Relaxed structures: NiPtGe4

In NiPtGe4, every Ge atom was replaced by Al or Si. Each began in the structure of NiPtGe4, and the atoms and the lattice relaxed within its symmetry.

NiPtGe4 (P21212), relaxed in r2SCAN (our DFT code):
{"group": "P2_12_12", "cell": {"a": 5.71, "b": 6.015, "c": 5.8}, "sites": [["Ge", "4c", 0.1714, 0.3662, 0.8882], ["Ge", "4c", 0.1815, 0.3822, 0.3595], ["Ni", "2a", 0, 0, 0.8825], ["Pt", "2a", 0, 0, 0.3688]]}

NiPtGe4 (P21212), relaxed in PBEsol (our DFT code):
{"group": "P2_12_12", "cell": {"a": 5.713, "b": 5.984, "c": 5.738}, "sites": [["Ge", "4c", 0.1709, 0.3637, 0.8869], ["Ge", "4c", 0.1813, 0.3812, 0.3603], ["Ni", "2a", 0, 0, 0.8823], ["Pt", "2a", 0, 0, 0.3685]]}

NiPtGe4 (P21212), relaxed in optB88-vdW (VASP):
{"group": "P2_12_12", "cell": {"a": 5.763, "b": 6.093, "c": 5.97}, "sites": [["Ge", "4c", 0.1731, 0.3628, 0.8878], ["Ge", "4c", 0.185, 0.3808, 0.3597], ["Ni", "2a", 0, 0, 0.8845], ["Pt", "2a", 0, 0, 0.3671]]}

NiPtGe4 (P21212), relaxed in rMS-RPBEl (VASP):
{"group": "P2_12_12", "cell": {"a": 5.741, "b": 5.999, "c": 5.738}, "sites": [["Ge", "4c", 0.1713, 0.3631, 0.8874], ["Ge", "4c", 0.1813, 0.3815, 0.3622], ["Ni", "2a", 0, 0, 0.8816], ["Pt", "2a", 0, 0, 0.368]]}

NiPtGe4 (P21212), relaxed in HSE06 (our DFT code):
{"group": "P2_12_12", "cell": {"a": 5.737, "b": 5.981, "c": 5.756}, "sites": [["Ge", "4c", 0.1719, 0.3659, 0.8879], ["Ge", "4c", 0.1816, 0.3824, 0.3612], ["Ni", "2a", 0, 0, 0.8814], ["Pt", "2a", 0, 0, 0.3685]]}

NiPtSi4 (P21212), relaxed in PBEsol (our DFT code):
{"group": "P2_12_12", "cell": {"a": 5.573, "b": 5.777, "c": 5.449}, "sites": [["Ni", "2a", 0, 0, 0.8792], ["Pt", "2a", 0, 0, 0.3712], ["Si", "4c", 0.1675, 0.3702, 0.8882], ["Si", "4c", 0.1761, 0.3865, 0.3596]]}

NiPtSi4 (P21212), relaxed in optB88-vdW (VASP):
{"group": "P2_12_12", "cell": {"a": 5.581, "b": 5.863, "c": 5.611}, "sites": [["Ni", "2a", 0, 0, 0.8803], ["Pt", "2a", 0, 0, 0.371], ["Si", "4c", 0.1679, 0.3714, 0.8906], ["Si", "4c", 0.1767, 0.3864, 0.3579]]}

NiPtSi4 (P21212), relaxed in TM (VASP):
{"group": "P2_12_12", "cell": {"a": 5.6, "b": 5.771, "c": 5.365}, "sites": [["Ni", "2a", 0, 0, 0.8757], ["Pt", "2a", 0, 0, 0.3696], ["Si", "4c", 0.1656, 0.3705, 0.8892], ["Si", "4c", 0.1737, 0.3871, 0.3633]]}

NiPtSi4 (P21212), relaxed in rMS-RPBEl (VASP):
{"group": "P2_12_12", "cell": {"a": 5.592, "b": 5.814, "c": 5.428}, "sites": [["Ni", "2a", 0, 0, 0.8783], ["Pt", "2a", 0, 0, 0.3715], ["Si", "4c", 0.1665, 0.3712, 0.8875], ["Si", "4c", 0.1739, 0.3856, 0.3614]]}

NiPtSi4 (P21212), relaxed in HSE06 (our DFT code):
{"group": "P2_12_12", "cell": {"a": 5.584, "b": 5.774, "c": 5.454}, "sites": [["Ni", "2a", 0, 0, 0.8774], ["Pt", "2a", 0, 0, 0.3698], ["Si", "4c", 0.1683, 0.3724, 0.8904], ["Si", "4c", 0.1762, 0.3877, 0.362]]}

NiPtSi4 (P21212), held on the lattice of NiPtGe4, relaxed in r2SCAN (our DFT code):
{"group": "P2_12_12", "cell": {"a": 5.71, "b": 6.015, "c": 5.8}, "sites": [["Ni", "2a", 0, 0, 0.8801], ["Pt", "2a", 0, 0, 0.3709], ["Si", "4c", 0.1742, 0.3779, 0.8933], ["Si", "4c", 0.1794, 0.3865, 0.3583]]}

NiPtSi4 (P21212), held on the lattice of NiPtGe4, relaxed in PBEsol (our DFT code):
{"group": "P2_12_12", "cell": {"a": 5.712, "b": 5.985, "c": 5.739}, "sites": [["Ni", "2a", 0, 0, 0.8799], ["Pt", "2a", 0, 0, 0.3708], ["Si", "4c", 0.1732, 0.3739, 0.8913], ["Si", "4c", 0.1793, 0.385, 0.3592]]}
